Relaxed structures: LuSeO3Cl

In LuSeO3Cl, one O atom in 12 (2-fold site) was replaced by N or S. All runs used one cell of 24 atoms, in which the atoms and the lattice relaxed.

N substituting for O (2-fold site) in LuSeO3Cl (Pnma), 1 in 12, spin-polarized, relaxed in HSE06:
24
Lattice="0 -6.852 0 -7.3793 0 0.047 0.0587 0 -8.6999" pbc="T T T"
Lu -0.658 -1.713 -8.367
O -0.898 -6.352 -8.129
O -0.898 -3.926 -8.129
Se -1.989 -5.139 -7.549
O -5.474 -5.139 -7.14
Cl -3.047 -1.713 -7.01
N -1.879 -5.139 -5.862
Cl -6.788 -1.713 -5.949
Se -5.749 -5.139 -5.501
O -4.683 -6.352 -4.93
O -4.683 -3.926 -4.93
Lu -4.409 -1.713 -4.665
Lu -2.975 -5.139 -3.906
O -2.703 -2.928 -3.663
O -2.703 -0.498 -3.663
Se -1.61 -1.713 -3.151
O -5.518 -1.713 -2.798
Cl -0.527 -5.139 -2.742
Cl -4.206 -5.139 -1.554
O -1.834 -1.713 -1.505
Se -5.276 -1.713 -1.151
O -6.359 -2.927 -0.61
O -6.359 -0.499 -0.61
Lu -6.621 -5.139 -0.319

N substituting for O (2-fold site) in LuSeO3Cl (Pnma), 1 in 12, spin-polarized, relaxed in PBEsol:
24
Lattice="0 -6.8232 0 -7.0615 0 0.0498 0.0595 0 -8.7059" pbc="T T T"
Lu -0.625 -1.706 -8.366
O -0.904 -6.34 -8.19
O -0.904 -3.895 -8.19
Se -1.97 -5.117 -7.498
O -5.235 -5.117 -7.15
Cl -3.018 -1.706 -7.072
Cl -6.605 -1.706 -5.899
N -1.755 -5.117 -5.829
Se -5.61 -5.117 -5.513
O -4.542 -6.336 -4.886
O -4.542 -3.899 -4.886
Lu -4.223 -1.706 -4.685
Lu -2.85 -5.117 -3.91
O -2.542 -2.928 -3.719
O -2.542 -0.483 -3.719
Se -1.446 -1.706 -3.153
Cl -0.394 -5.117 -2.801
O -5.292 -1.706 -2.808
Cl -3.892 -5.117 -1.473
O -1.773 -1.706 -1.504
Se -4.949 -1.706 -1.158
O -6.036 -2.926 -0.565
O -6.036 -0.486 -0.565
Lu -6.34 -5.117 -0.335

N substituting for O (2-fold site) in LuSeO3Cl (Pnma), 1 in 12, spin-polarized, relaxed in r2SCAN:
24
Lattice="0 -6.8317 0 -7.1988 0 0.0483 0.0587 0 -8.7259" pbc="T T T"
Lu -0.642 -1.708 -8.387
O -0.902 -6.341 -8.176
O -0.902 -3.907 -8.176
Se -1.988 -5.124 -7.547
O -5.328 -5.124 -7.167
Cl -3.034 -1.708 -7.056
N -1.819 -5.124 -5.864
Cl -6.685 -1.708 -5.941
Se -5.665 -5.124 -5.531
O -4.6 -6.339 -4.925
O -4.6 -3.908 -4.925
Lu -4.305 -1.708 -4.686
Lu -2.901 -5.124 -3.915
O -2.61 -2.927 -3.696
O -2.61 -0.489 -3.696
Se -1.516 -1.708 -3.152
Cl -0.45 -5.124 -2.774
O -5.392 -1.708 -2.811
Cl -4.034 -5.124 -1.528
O -1.799 -1.708 -1.506
Se -5.091 -1.708 -1.164
O -6.174 -2.925 -0.591
O -6.174 -0.491 -0.591
Lu -6.459 -5.124 -0.327

S substituting for O (2-fold site) in LuSeO3Cl (Pnma), 1 in 12, relaxed in HSE06:
24
Lattice="0 -6.8418 0 -7.7017 0 0.071 0.0874 0 -8.7457" pbc="T T T"
Lu -0.645 -1.71 -8.432
O -0.948 -6.352 -8.292
O -0.948 -3.91 -8.292
Se -1.991 -5.131 -7.664
O -5.768 -5.131 -7.169
Cl -2.973 -1.71 -6.91
Cl -6.884 -1.71 -6.094
S -1.345 -5.131 -5.658
Se -5.889 -5.131 -5.512
O -4.773 -6.343 -5.01
O -4.773 -3.92 -5.01
Lu -4.578 -1.71 -4.67
Lu -3.221 -5.131 -3.809
O -2.931 -2.924 -3.572
O -2.931 -0.497 -3.572
Se -1.806 -1.71 -3.126
O -5.773 -1.71 -2.833
Cl -0.728 -5.131 -2.64
Cl -4.55 -5.131 -1.551
O -1.923 -1.71 -1.475
Se -5.609 -1.71 -1.174
O -6.707 -2.925 -0.662
O -6.707 -0.496 -0.662
Lu -6.967 -5.131 -0.309

S substituting for O (2-fold site) in LuSeO3Cl (Pnma), 1 in 12, relaxed in PBEsol:
24
Lattice="0 -6.8064 0 -7.4778 0 0.0579 0.0701 0 -8.7355" pbc="T T T"
Lu -0.634 -1.702 -8.39
O -0.997 -6.331 -8.337
O -0.997 -3.879 -8.337
Se -2.049 -5.105 -7.666
O -5.627 -5.105 -7.185
Cl -2.949 -1.702 -6.94
Cl -6.749 -1.702 -6.046
S -1.325 -5.105 -5.674
Se -5.786 -5.105 -5.512
O -4.646 -6.323 -4.989
O -4.646 -3.887 -4.989
Lu -4.428 -1.702 -4.678
Lu -3.133 -5.105 -3.796
O -2.809 -2.921 -3.6
O -2.809 -0.482 -3.6
Se -1.675 -1.702 -3.105
O -5.616 -1.702 -2.849
Cl -0.624 -5.105 -2.707
Cl -4.364 -5.105 -1.514
O -1.878 -1.702 -1.447
Se -5.382 -1.702 -1.181
O -6.491 -2.921 -0.629
O -6.491 -0.482 -0.629
Lu -6.789 -5.105 -0.328

S substituting for O (2-fold site) in LuSeO3Cl (Pnma), 1 in 12, relaxed in r2SCAN:
24
Lattice="0 -6.8221 0 -7.5683 0 0.062 0.0756 0 -8.7559" pbc="T T T"
Lu -0.643 -1.706 -8.425
O -0.987 -6.341 -8.342
O -0.987 -3.892 -8.342
Se -2.039 -5.117 -7.697
O -5.687 -5.117 -7.181
Cl -2.97 -1.706 -6.943
Cl -6.805 -1.706 -6.084
S -1.355 -5.117 -5.699
Se -5.826 -5.117 -5.516
O -4.699 -6.333 -5.005
O -4.699 -3.9 -5.005
Lu -4.49 -1.706 -4.679
Lu -3.161 -5.117 -3.809
O -2.853 -2.922 -3.592
O -2.853 -0.489 -3.592
Se -1.722 -1.706 -3.123
O -5.676 -1.706 -2.839
Cl -0.659 -5.117 -2.673
Cl -4.444 -5.117 -1.544
O -1.886 -1.706 -1.469
Se -5.468 -1.706 -1.175
O -6.572 -2.923 -0.64
O -6.572 -0.488 -0.64
Lu -6.856 -5.117 -0.315
